Relaxed structures: CdHgZn6Se8

One point defect at a time was put into CdHgZn6Se8: Se vacancy (next to 1 Cd and 3 Zn); Se interstitial; Cd interstitial. The perfect cell has 32 atoms. Its lattice was held, and the atoms relaxed.

CdHgZn6Se8 (P-42m), relaxed in r2SCAN:
{"group": "P-42m", "cell": {"a": 5.787, "c": 11.575}, "sites": [["Cd", "1c", 0, 0, 0.5], ["Hg", "1a", 0, 0, 0], ["Se", "4n", 0.2614, 0.2614, 0.6305], ["Se", "4n", 0.2632, 0.2632, 0.1318], ["Zn", "1b", 0.5, 0.5, 0.5], ["Zn", "1d", 0.5, 0.5, 0], ["Zn", "4m", 0, 0.5, 0.2504]]}

A neutral Se vacancy (next to 1 Cd and 3 Zn) in CdHgZn6Se8 (P-42m), 32-atom cell, relaxed in r2SCAN:
31
Lattice="-5.7872 5.7872 0 -5.7872 -5.7872 0 5.7872 0 11.5751" pbc="T T T"
Zn -2.868 -2.868 0.049
Hg -5.716 0.072 0.169
Se -1.422 1.576 1.506
Se -4.211 4.366 1.506
Se -4.117 -1.453 1.662
Se -7.24 1.67 1.662
Zn -5.713 -2.839 2.95
Zn -8.626 0.074 2.95
Zn -2.666 0.069 3.009
Zn -5.718 3.121 3.009
Se -4.366 -4.366 4.338
Se -7.3 -1.513 4.299
Se -4.226 1.561 4.294
Cd -0.551 -0.551 4.98
Cd -5.769 0.019 5.744
Zn -2.893 2.894 5.908
Zn -3.266 -3.266 6.142
Se 1.349 -1.413 7.108
Se -1.412 1.349 7.108
Se -1.48 -4.302 7.361
Se -4.302 -1.48 7.361
Zn 2.787 -0.063 8.616
Zn -0.063 2.787 8.616
Zn 0.057 -2.783 8.671
Zn -2.783 0.057 8.671
Se -4.216 1.571 10.033
Se -1.559 4.228 9.986
Se -1.448 -1.448 10.125
Se 1.528 1.528 10.06
Hg -5.796 -0.009 11.459
Zn -2.865 -2.865 11.572

A neutral Se vacancy (next to 1 Cd and 3 Zn) in CdHgZn6Se8 (P-42m), 32-atom cell, relaxed in PBEsol:
31
Lattice="-5.7502 5.7502 0 -5.7502 -5.7502 0 5.7502 0 11.5014" pbc="T T T"
Zn -8.599 -2.849 0
Zn -2.85 -2.85 0.047
Hg -5.673 0.077 0.175
Se -1.412 1.56 1.497
Se -4.19 4.338 1.497
Se -4.087 -1.442 1.654
Se -7.192 1.663 1.654
Zn -5.676 -2.821 2.929
Zn -8.572 0.074 2.929
Zn -2.632 0.054 3.007
Zn -5.696 3.118 3.007
Se -4.351 -4.351 4.314
Se -7.258 -1.507 4.272
Se -4.2 1.55 4.263
Cd -0.543 -0.543 4.959
Cd -5.732 0.018 5.701
Zn -2.879 2.871 5.87
Zn -3.237 -3.237 6.095
Se 1.327 -1.396 7.047
Se -1.396 1.327 7.047
Se -1.464 -4.276 7.314
Se -4.276 -1.464 7.314
Zn 0.055 -2.763 8.618
Zn 2.767 -0.061 8.553
Zn -2.763 0.055 8.618
Zn -0.061 2.767 8.553
Se -1.549 4.201 9.914
Se 1.518 1.518 9.995
Se -4.191 1.56 9.968
Se -1.433 -1.433 10.071
Hg -5.759 -0.009 11.388

A neutral Se interstitial in CdHgZn6Se8 (P-42m), 32-atom cell, relaxed in r2SCAN:
33
Lattice="-5.7872 5.7872 0 -5.7872 -5.7872 0 5.7872 0 11.5751" pbc="T T T"
Zn -8.619 2.843 0.045
Se -4.636 3.663 0.368
Se -4.208 -1.556 1.478
Se -1.427 1.483 1.468
Se -7.219 1.502 1.582
Se -4.695 4.873 2.379
Zn -2.832 -0.057 2.819
Zn -5.636 -2.975 2.864
Zn -8.431 0.063 3.104
Zn -5.846 2.865 3.165
Se -4.191 1.432 4.222
Se -7.116 -1.604 4.279
Se -4.179 -4.219 4.405
Se -1.672 -1.544 4.403
Cd -0.016 -0.011 5.687
Zn -2.784 2.798 5.683
Cd -5.647 -0.058 5.787
Zn -2.916 -2.884 5.994
Se 1.54 -1.608 7.045
Se -1.415 -4.341 7.27
Se -1.477 1.45 7.268
Se -4.273 -1.517 7.445
Zn 2.891 -0.157 8.416
Zn 0.165 -2.93 8.552
Zn -2.778 -0.066 8.707
Zn 0.016 2.787 8.68
Se 1.639 1.349 9.845
Se -1.269 -1.538 9.948
Se -1.649 4.144 9.891
Se -4.135 1.526 9.996
Hg -0.222 -5.634 11.102
Zn -2.569 -3.051 11.305
Hg 0.119 0.083 11.574

A neutral Se interstitial in CdHgZn6Se8 (P-42m), 32-atom cell, relaxed in PBEsol:
33
Lattice="-5.7502 5.7502 0 -5.7502 -5.7502 0 5.7502 0 11.5014" pbc="T T T"
Zn -8.553 2.821 0.059
Se -4.648 3.604 0.387
Se -1.399 1.458 1.447
Se -4.182 -1.545 1.47
Se -7.154 1.484 1.568
Se -4.694 4.888 2.38
Zn -5.596 -2.969 2.843
Zn -2.803 -0.056 2.796
Zn -8.361 0.045 3.073
Zn -5.789 2.846 3.133
Se -4.152 1.424 4.195
Se -7.061 -1.604 4.254
Se -4.145 -4.207 4.368
Se -1.665 -1.549 4.366
Cd -0.024 -0.017 5.633
Cd -5.617 -0.046 5.741
Zn -2.765 2.785 5.657
Zn -2.909 -2.864 5.96
Se 1.52 -1.59 7
Se -1.411 -4.311 7.224
Se -1.459 1.44 7.217
Se -4.258 -1.497 7.395
Zn 2.861 -0.145 8.366
Zn 0.156 -2.909 8.501
Zn -2.764 -0.058 8.641
Zn 0.008 2.778 8.633
Se 1.626 1.363 9.799
Se -1.649 4.123 9.831
Se -1.274 -1.521 9.887
Se -4.099 1.529 9.929
Hg -0.182 -5.619 11.026
Zn -2.557 -3.018 11.256
Hg 0.122 0.062 11.488

A neutral Cd interstitial in CdHgZn6Se8 (P-42m), 32-atom cell, relaxed in r2SCAN:
33
Lattice="-5.7872 5.7872 0 -5.7872 -5.7872 0 5.7872 0 11.5751" pbc="T T T"
Se -1.659 1.659 1.176
Se -4.128 4.129 1.176
Se -4.255 -1.532 1.478
Se -7.319 1.532 1.478
Zn -5.794 -2.929 2.807
Zn -8.716 -0.006 2.807
Zn -2.858 0.006 2.807
Hg 0 0 2.806
Zn -5.781 2.929 2.807
Se -7.306 -1.519 4.147
Se -4.268 1.519 4.147
Se -4.131 -4.131 4.436
Se -1.657 -1.657 4.436
Cd -5.787 0 5.648
Zn -2.894 2.894 5.638
Cd 0 0 5.76
Zn -2.894 -2.894 6.107
Se 1.548 -1.548 7.167
Se -1.548 1.548 7.167
Se -1.426 -4.361 7.341
Se -4.361 -1.426 7.341
Zn 0.088 -2.894 8.591
Zn 2.894 -0.088 8.591
Zn -2.894 0.088 8.591
Zn -0.088 2.894 8.591
Se -1.432 -1.432 9.832
Se 1.432 1.432 9.832
Se -4.242 1.546 10.019
Se -1.546 4.242 10.019
Zn -2.894 -2.894 11.076
Cd -5.787 0 11.432
Zn -2.894 2.894 11.538
Hg 0 0 11.562

A neutral Cd interstitial in CdHgZn6Se8 (P-42m), 32-atom cell, relaxed in PBEsol:
33
Lattice="-5.7502 5.7502 0 -5.7502 -5.7502 0 5.7502 0 11.5014" pbc="T T T"
Se -1.653 1.653 1.187
Se -4.097 4.097 1.187
Se -4.23 -1.52 1.467
Se -7.271 1.52 1.467
Zn -5.755 -2.909 2.79
Zn -8.66 -0.005 2.79
Zn -2.841 0.005 2.79
Hg 0 0 2.788
Zn -5.745 2.909 2.79
Se -7.257 -1.507 4.123
Se -4.243 1.507 4.123
Se -4.1 -4.1 4.391
Se -1.65 -1.65 4.391
Cd -5.75 0 5.608
Zn -2.875 2.875 5.598
Cd 0 0 5.712
Zn -2.875 -2.875 6.081
Se 1.535 -1.535 7.115
Se -1.535 1.535 7.115
Se -1.413 -4.337 7.294
Se -4.337 -1.413 7.294
Zn 0.09 -2.876 8.536
Zn 2.876 -0.09 8.536
Zn -2.876 0.09 8.536
Zn -0.09 2.876 8.536
Se -1.417 -1.417 9.77
Se 1.417 1.417 9.77
Se -4.218 1.532 9.96
Se -1.532 4.218 9.96
Zn -2.875 -2.875 10.991
Cd -5.75 0 11.372
Hg 0 0 11.491
Zn -2.875 2.875 11.467
